Relaxed structures: YVO4

In YVO4, one V atom in 4 was replaced by La or Er. All runs used one cell of 24 atoms, in which the atoms and the lattice relaxed.

La substituting for V in YVO4 (I41/a), 1 in 4, spin-polarized, relaxed in PBEsol (our DFT code):
24
Lattice="-2.6675 -2.6589 -5.5641 2.6675 2.6589 -5.5641 5.1388 -5.1219 0" pbc="T T T"
Y 5.073 -5.02 -11.064
O 3.61 -3.352 -10.327
O 1.276 -1.717 -10.078
O 3.251 -3.854 -7.463
O 1.502 -1.609 -7.145
O 0.501 -4.084 -6.561
O -0.599 -1.136 -6.561
O 6.164 -3.852 -6.519
O 4.212 -1.171 -6.519
V 0.212 0.033 -5.577
V 5.025 0.065 -5.577
Y 2.635 -2.663 -5.5
O 4.098 -4.331 -4.763
O 1.293 -0.844 -4.514
O 3.406 -6.753 -3.87
O 1.635 -3.588 -3.87
O 6.446 -3.248 -3.71
O 3.93 -1.776 -3.71
Y 2.52 -5.171 -2.782
La -0.049 -2.61 -2.799
V 5.188 -2.512 -2.785
Y 2.618 0.049 -2.802
O 4.457 -3.829 -1.899
O 1.067 -0.952 -1.581

La substituting for V in YVO4 (I41/a), 1 in 4, spin-polarized, relaxed in r2SCAN (VASP):
24
Lattice="-2.7095 -2.6869 -5.5849 2.7095 2.6869 -5.5849 5.1992 -5.1554 0" pbc="T T T"
Y 5.08 -5.042 -11.074
O 3.663 -3.349 -10.336
O 1.265 -1.737 -10.144
V 2.545 -5.21 -8.364
O 3.285 -3.906 -7.467
O 1.606 -1.721 -7.225
O 0.386 -4.136 -6.611
O -0.496 -1.129 -6.611
O 6.225 -3.87 -6.535
O 4.284 -1.176 -6.535
V 0.216 0.047 -5.584
V 5.093 0.062 -5.584
Y 2.719 -2.691 -5.49
O 4.136 -4.384 -4.751
O 1.335 -0.84 -4.559
O 3.434 -6.826 -3.877
O 1.655 -3.594 -3.877
O 6.509 -3.272 -3.712
O 3.999 -1.774 -3.712
Y 2.545 -5.21 -2.813
La -0.055 -2.632 -2.833
Y 2.655 0.055 -2.823
O 4.514 -3.827 -1.882
O 0.994 -0.857 -1.64

La substituting for V in YVO4 (I41/a), 1 in 4, spin-polarized, relaxed in HSE06 (our DFT code):
24
Lattice="-2.7583 -2.7136 -5.55 2.7583 2.7136 -5.55 5.212 -5.1252 0" pbc="T T T"
Y 5.013 -5.015 -10.963
O 3.65 -3.29 -10.259
O 1.223 -1.752 -10.111
V 2.53 -5.201 -8.276
O 3.262 -3.927 -7.383
O 1.704 -1.828 -7.237
O 0.209 -4.183 -6.604
O -0.361 -1.093 -6.604
O 6.247 -3.817 -6.488
O 4.329 -1.158 -6.488
V 0.245 0.058 -5.554
V 5.119 0.093 -5.554
Y 2.805 -2.673 -5.413
O 4.168 -4.398 -4.708
O 1.383 -0.811 -4.561
O 3.398 -6.843 -3.852
O 1.662 -3.558 -3.852
O 6.53 -3.225 -3.658
O 4.046 -1.749 -3.658
Y 2.53 -5.201 -2.827
La -0.076 -2.638 -2.825
Y 2.682 0.075 -2.806
O 4.556 -3.76 -1.833
O 0.902 -0.734 -1.687

Er substituting for V in YVO4 (I41/a), 1 in 4, spin-polarized, relaxed in PBEsol (our DFT code):
24
Lattice="-2.5632 -2.581 -5.5203 2.5632 2.581 -5.5203 5.0867 -5.1222 0" pbc="T T T"
O 3.708 -3.306 -10.177
O 1.308 -1.69 -10.056
Er 2.553 0.01 -8.219
O 3.305 -3.856 -7.398
O 1.643 -1.538 -7.242
O 5.989 -3.936 -6.474
O 4.204 -1.166 -6.474
O 0.728 -3.914 -6.441
O -0.748 -1.228 -6.441
Y 2.51 -7.62 -5.515
Y 2.557 -2.644 -5.515
V 0.073 -0.038 -5.53
V 5.034 0.058 -5.53
O 3.922 -4.378 -4.656
O 1.236 -0.871 -4.535
O 1.51 -3.467 -3.747
O 6.351 -3.305 -3.687
O 3.843 -1.797 -3.687
O -1.53 -1.675 -3.747
Y 2.533 -5.132 -2.769
V 5.097 -2.551 -2.77
Y 2.553 0.01 -2.762
O 4.325 -3.827 -1.877
O 0.9 -1.023 -1.721
